Relaxed structures: Pb2SSe

Films of Pb2SSe with (110) faces were cut to different thicknesses. Each has the bulk's composition, and bare surfaces. Indices refer to the conventional cell of the ordered crystal (P4/mmm). On the cubic axes of the simpler crystal in which S and Se aren't told apart, (110) is of the type {100}. The in-plane lattice was held at the bulk's, and all atoms relaxed.

The (110) surface of Pb2SSe (P4/mmm), 6.0 Å film, relaxed in PBEsol (VASP):
8
Lattice="6.0042 0 0 0 6.0086 0 0 0 16.0043" pbc="T T F"
Pb 0 2.253 6.625
Se 0 5.257 6.574
Pb 3.002 5.257 6.627
S 3.002 2.253 6.715
S 3.002 5.257 9.289
Se 0 2.253 9.43
Pb 3.002 2.253 9.377
Pb 0 5.257 9.38

The (110) surface of Pb2SSe (P4/mmm), 9.0 Å film, relaxed in PBEsol (VASP):
12
Lattice="6.0042 0 0 0 6.0086 0 0 0 19.0086" pbc="T T F"
Se 0 5.257 6.507
Pb 0 2.253 6.562
S 3.002 2.253 6.632
Pb 3.002 5.257 6.681
Se 0 2.253 9.504
Pb 3.002 2.253 9.504
Pb 0 5.257 9.504
S 3.002 5.257 9.504
Pb 3.002 5.257 12.327
Pb 0 2.253 12.446
S 3.002 2.253 12.377
Se 0 5.257 12.502

The (110) surface of Pb2SSe (P4/mmm), 12.0 Å film, relaxed in PBEsol (VASP):
16
Lattice="6.0042 0 0 0 6.0086 0 0 0 22.0128" pbc="T T F"
Se 0 5.257 6.472
Pb 0 2.253 6.572
Pb 3.002 5.257 6.638
S 3.002 2.253 6.68
Se 0 2.253 9.436
Pb 3.002 2.253 9.413
Pb 0 5.257 9.373
S 3.002 5.257 9.36
Pb 0 2.253 12.64
Se 0 5.257 12.577
Pb 3.002 5.257 12.6
S 3.002 2.253 12.653
S 3.002 5.257 15.333
Pb 3.002 2.253 15.374
Pb 0 5.257 15.441
Se 0 2.253 15.541
